Relaxed structures: Ru2Ni5Ge2Si2

In Ru2Ni5Ge2Si2, every Ni atom was replaced by Co or Pd. Each began in the structure of Ru2Ni5Ge2Si2, and the atoms and the lattice relaxed within its symmetry.

Ru2Pd5Ge2Si2 (P3m1), held on the lattice of Ru2Ni5Ge2Si2, relaxed in PBEsol (VASP):
{"group": "P3m1", "cell": {"a": 3.965, "c": 10.101}, "sites": [["Ge", "1a", 0, 0, 0.7798], ["Ge", "1c", "2/3", "1/3", 0.4757], ["Pd", "1a", 0, 0, 0.5117], ["Pd", "1b", "1/3", "2/3", 0.1184], ["Pd", "1b", "1/3", "2/3", 0.6272], ["Pd", "1b", "1/3", "2/3", 0.8824], ["Pd", "1c", "2/3", "1/3", 0.7485], ["Ru", "1b", "1/3", "2/3", 0.3681], ["Ru", "1c", "2/3", "1/3", 0.2325], ["Si", "1a", 0, 0, 0.2541], ["Si", "1c", "2/3", "1/3", 0.0016]]}
